Computed properties of Bi2S2ICl (Pmn21)

Bi2S2ICl was built from BiSCl (Pnma) by replacing 50% of the Cl by I in an ordered pattern.

The geometry is from r2SCAN+D3(BJ) (VASP, 450 eV cutoff) under symmetry constraints. Single-point runs followed with G0W0@PBE (VASP).

Computing times, on virtual CPUs of a shared server
Method | k-points | One run
r2SCAN+D3(BJ) (VASP) | 4×7×3 | not given
r2SCAN+D3(BJ) (GPAW) | 4×7×3 | 8 min on 8 CPUs
GLLB-SC (GPAW) | 4×7×3 | 5.7 min on 2 CPUs
HSE06@PBE (GPAW) | 2×4×2 | 5.4 min on 4 CPUs
G0W0@PBE (VASP) | 2×3×1 | not given
One run is the wall time to compute the 12-atom cell from scratch, at fixed geometry with those k-points, plus any analysis of its bands, orbitals and charges, which differs between methods.

The G0W0@PBE k-mesh misses a band edge, which was reached by a step of 0.16 eV along the r2SCAN+D3(BJ) bands. Spin-orbit coupling is left out of the properties listed below, though the crystal holds Bi and I. The formation energy's elemental references include the I2 molecule and the S8 molecule. In r2SCAN+D3(BJ), the conduction edge lies off the points of symmetry and was only roughly located, which at times puts the electron mass 10% or more off.

The crystal is orthorhombic (Pmn21). Its primitive cell in extended XYZ format, in Å:
12
Lattice="8.4727 0 0 0 4.0895 0 0 0 9.8242" pbc="T T T"
S 1.316 3.067 9.384
S 2.921 1.022 4.472
S 5.655 3.067 5.459
S 7.054 1.022 0.547
I 0.105 1.022 6.481
I 4.131 3.067 1.569
Cl 4.308 1.022 8.002
Cl 8.402 3.067 3.09
Bi 1.043 1.022 1.382
Bi 7.314 3.067 8.588
Bi 5.395 1.022 3.676
Bi 3.194 3.067 6.294

Property | r2SCAN+D3(BJ) | G0W0@PBE
Band gap (eV) | 2.13 | 2.60
Formation energy (eV/atom) | −0.735 | n/a
Volume per atom (Å³) | 28.37 | n/a
Harmonic-mean electron mass (m_e) | 0.430 | n/a

In r2SCAN+D3(BJ) the gap is indirect; the valence edge is mainly I p and S p; the conduction edge is mainly Bi p.

A sample of this composition has been made, with a cell that fits Pnma (Schultz et al., 2014).

At 0 K, the machine-learned potential SevenNet-0+D3(BJ) finds no imaginary vibration in a supercell of 24 atoms. Its r2SCAN+D3(BJ) energy of mixing from BiSCl and BiSI in the Pnma structure is +9 meV/atom.